Crystal record: MnPdAu4Ni6 (Pmm2)

MnPdAu4Ni6 was derived from CoPd5Ni6 (Pmm2; itself made from Ni by substitution) by replacing Co by Mn, then replacing 80% of the Pd by Au in an ordered pattern.

We optimised the atoms and lattice with plane-wave PBEsol in VASP, keeping the symmetry. For comparison we relaxed it with the machine-learned potential MACE-MPA-0.

Computing times, on virtual CPUs of a shared Intel Xeon server
Method | k-points | One run
PBEsol (VASP) | 12×7×2 | 2.8 min on 16 CPUs
r2SCAN (VASP) | 12×7×2 | 11 min on 16 CPUs
MACE-MPA-0 | n/a | under 1 s on 1 CPU
One run is the wall time to compute the 12-atom cell from scratch, at fixed geometry with those k-points, plus any analysis of its bands, orbitals and charges, which differs between methods.

The formation energy's elemental references include antiferromagnetic fcc Mn. The spins were started parallel, and another order may lie lower.

The crystal is orthorhombic (Pmm2). Its primitive cell in JSON:
{"lattice_angstrom": [[2.7292, 0.0, 0.0], [0.0, 4.3257, 0.0], [0.0, 0.0, 13.5075]], "species": ["Mn", "Ni", "Ni", "Ni", "Ni", "Ni", "Ni", "Au", "Au", "Au", "Au", "Pd"], "fractional": [[0.0, 0.0, 0.6058], [0.0, 0.5, 0.7146], [0.5, 0.0, 0.7562], [0.5, 0.5, 0.5717], [0.5, 0.0, 0.4528], [0.0, 0.0, 0.2913], [0.0, 0.5, 0.0496], [0.5, 0.5, 0.8754], [0.0, 0.5, 0.411], [0.5, 0.5, 0.2294], [0.5, 0.0, 0.1095], [0.0, 0.0, 0.9329]]}

At 0 K, MACE-MPA-0 finds no imaginary vibration in a supercell of 48 atoms. In PBEsol it is unstable against its elements.

Property | Method and value
Formation energy (eV/atom) | PBEsol gives 0.100, MACE-MPA-0 gives 0.097
Spin moment per atom (μB) | PBEsol gives 0.53
Volume per atom (Å³) | PBEsol gives 13.29, MACE-MPA-0 gives 14.08
Bulk modulus (GPa) | MACE-MPA-0 gives 155

It has no band gap in PBEsol, and the states at the Fermi level are mainly Ni d. In Quantum ESPRESSO, PBEsol gives a spin moment per atom of 0.48 μB.